Crystal record: Fe2WCSn (P4/mmm)

Fe2WCSn was modelled from Fe2CrCSn (P4/mmm) by replacing Cr by W.

Structure relaxed by r2SCAN in our DFT code. Relaxed separately: the hybrid HSE06 (our DFT code), PBEsol (our DFT code) and the machine-learned potential PET-OMat-S.

Computing times, on virtual CPUs of a shared AMD EPYC server
Method | k-points | One run
r2SCAN (our DFT code) | 9×9×9 | 55 s on 1 CPU
r2SCAN (VASP) | 9×9×9 | not given
PBEsol (our DFT code) | 9×9×9 | 37 s on 1 CPU
r2SCAN+SOC (VASP) | 9×9×9 | not given
LAK (VASP) | 9×9×9 | not given
rMGGAC (VASP) | 9×9×9 | not given
HSE06 (our DFT code) | 7×7×7 | 49 s on 4 CPUs
PET-OMat-S | n/a | under 1 s on 1 CPU
PBEsol+DMFT (w2dynamics) | 14×14×14 | not given
One run is the wall time to compute the 5-atom cell from scratch, at fixed geometry with those k-points, plus any analysis of its bands, orbitals and charges, which differs between methods. DMFT's k-points and times are for primitive cells, which can have fewer atoms, and one run covers its bands and all the iterations of its loop.

r2SCAN tends to overstate a metal's moments. The formation energy's elemental references include diamond-cubic C. HSE06 tends to make a metal's bands too wide and its moments too large, so a GGA is often nearer to measurement. The density of states is a broadened average over interpolated bands, and can be 20% or more from the value at the Fermi level itself. Bulk Fe2WCSn was computed with parallel spins. At its relaxed geometry under PBEsol, the lower of two antiparallel starts ends about 30 meV per magnetic atom higher, and no other order was tried. That test may not hold for r2SCAN, which finds much larger moments.

Tetragonal, P4/mmm (No. 123), with a = 3.979 Å, c = 4.136 Å
C 1b (0, 0, 1/2)
W 1a (0, 0, 0)
Fe 2e (0, 1/2, 1/2)
Sn 1c (1/2, 1/2, 0)

At 0 K, PBEsol finds no imaginary vibration at the zone centre, though PET-OMat-S finds a vibration that is very soft or unstable. In r2SCAN it is unstable against its elements.

Formation energy (eV/atom): r2SCAN gives 0.237, HSE06 gives 0.253, PBEsol gives 0.110, PET-OMat-S gives 0.156
Spin moment per atom (μB): r2SCAN gives 0.79, HSE06 gives 0.84, PBEsol gives 0.69
Volume per atom (Å³): r2SCAN gives 13.09, HSE06 gives 13.54, PBEsol gives 12.62, PET-OMat-S gives 13.11
Bulk modulus (GPa): r2SCAN gives 194, HSE06 gives 156, PBEsol gives 221, PET-OMat-S gives 162
Density of states at E_F (states/eV per atom): r2SCAN gives 0.55, HSE06 gives 0.26, PBEsol gives 0.64
Shear modulus (GPa): r2SCAN gives 101, HSE06 gives 102, PBEsol gives 109, PET-OMat-S gives 80

It has no band gap in r2SCAN, and the states at the Fermi level are mainly Fe d. It has none in HSE06 either. Dynamical mean-field theory (PBEsol+DMFT in w2dynamics; U = 6.6 eV and J = 0.82 eV on Fe d) describes the paramagnet at 600 K. Such results depend on U and J. The paramagnet is a metal whose quasiparticles are damped, so its mass enhancement is rough. It has a mass enhancement of 4.0 and unscreened d moments of up to 1.5 μB.